Relaxed structures: MoSbBi

Hydrostatic pressure was applied to MoSbBi. The atoms and the lattice relaxed at each pressure.

MoSbBi (I4/mmm), relaxed in HSE06+D3(BJ) (our DFT code):
{"group": "I4/mmm", "cell": {"a": 3.175, "c": 27.299}, "sites": [["Bi", "4e", 0, 0, 0.0555], ["Mo", "4e", 0, 0, 0.2249], ["Sb", "4e", 0, 0, 0.3395]]}

MoSbBi (I4/mmm), relaxed in LDA (SIESTA):
{"group": "I4/mmm", "cell": {"a": 3.217, "c": 28.254}, "sites": [["Bi", "4e", 0, 0, 0.0543], ["Mo", "4e", 0, 0, 0.2263], ["Sb", "4e", 0, 0, 0.3379]]}

MoSbBi (I4/mmm), at 1 GPa, relaxed in rVV10 (our DFT code):
{"group": "I4/mmm", "cell": {"a": 3.28, "c": 28.923}, "sites": [["Bi", "4e", 0, 0, 0.0537], ["Mo", "4e", 0, 0, 0.2263], ["Sb", "4e", 0, 0, 0.3371]]}

MoSbBi (I4/mmm), at 1 GPa, relaxed in r2SCAN+D3(BJ) (our DFT code):
{"group": "I4/mmm", "cell": {"a": 3.22, "c": 28.506}, "sites": [["Bi", "4e", 0, 0, 0.0533], ["Mo", "4e", 0, 0, 0.2264], ["Sb", "4e", 0, 0, 0.3369]]}

MoSbBi (I4/mmm), at 1 GPa, relaxed in HSE06+D3(BJ) (our DFT code):
{"group": "I4/mmm", "cell": {"a": 3.165, "c": 27.111}, "sites": [["Bi", "4e", 0, 0, 0.0557], ["Mo", "4e", 0, 0, 0.2246], ["Sb", "4e", 0, 0, 0.34]]}

MoSbBi (I4/mmm), at 1 GPa, relaxed in LDA (SIESTA):
{"group": "I4/mmm", "cell": {"a": 3.207, "c": 27.989}, "sites": [["Bi", "4e", 0, 0, 0.0547], ["Mo", "4e", 0, 0, 0.2259], ["Sb", "4e", 0, 0, 0.3387]]}

MoSbBi (I4/mmm), at 2 GPa, relaxed in rVV10 (our DFT code):
{"group": "I4/mmm", "cell": {"a": 3.268, "c": 28.613}, "sites": [["Bi", "4e", 0, 0, 0.0542], ["Mo", "4e", 0, 0, 0.226], ["Sb", "4e", 0, 0, 0.338]]}

MoSbBi (I4/mmm), at 2 GPa, relaxed in r2SCAN+D3(BJ) (our DFT code):
{"group": "I4/mmm", "cell": {"a": 3.209, "c": 28.21}, "sites": [["Bi", "4e", 0, 0, 0.0538], ["Mo", "4e", 0, 0, 0.226], ["Sb", "4e", 0, 0, 0.3378]]}

MoSbBi (I4/mmm), at 2 GPa, relaxed in HSE06+D3(BJ) (our DFT code):
{"group": "I4/mmm", "cell": {"a": 3.155, "c": 26.978}, "sites": [["Bi", "4e", 0, 0, 0.0558], ["Mo", "4e", 0, 0, 0.2244], ["Sb", "4e", 0, 0, 0.3404]]}

MoSbBi (I4/mmm), at 2 GPa, relaxed in LDA (SIESTA):
{"group": "I4/mmm", "cell": {"a": 3.198, "c": 27.781}, "sites": [["Bi", "4e", 0, 0, 0.055], ["Mo", "4e", 0, 0, 0.2257], ["Sb", "4e", 0, 0, 0.3394]]}

MoSbBi (I4/mmm), at 4 GPa, relaxed in rVV10 (our DFT code):
{"group": "I4/mmm", "cell": {"a": 3.248, "c": 28.095}, "sites": [["Bi", "4e", 0, 0, 0.0549], ["Mo", "4e", 0, 0, 0.2253], ["Sb", "4e", 0, 0, 0.3394]]}

MoSbBi (I4/mmm), at 4 GPa, relaxed in r2SCAN+D3(BJ) (our DFT code):
{"group": "I4/mmm", "cell": {"a": 3.192, "c": 27.711}, "sites": [["Bi", "4e", 0, 0, 0.0545], ["Mo", "4e", 0, 0, 0.2254], ["Sb", "4e", 0, 0, 0.3392]]}

MoSbBi (I4/mmm), at 4 GPa, relaxed in HSE06+D3(BJ) (our DFT code):
{"group": "I4/mmm", "cell": {"a": 3.138, "c": 26.752}, "sites": [["Bi", "4e", 0, 0, 0.0559], ["Mo", "4e", 0, 0, 0.2241], ["Sb", "4e", 0, 0, 0.3412]]}

MoSbBi (I4/mmm), at 4 GPa, relaxed in LDA (SIESTA):
{"group": "I4/mmm", "cell": {"a": 3.18, "c": 27.419}, "sites": [["Bi", "4e", 0, 0, 0.0554], ["Mo", "4e", 0, 0, 0.2252], ["Sb", "4e", 0, 0, 0.3405]]}
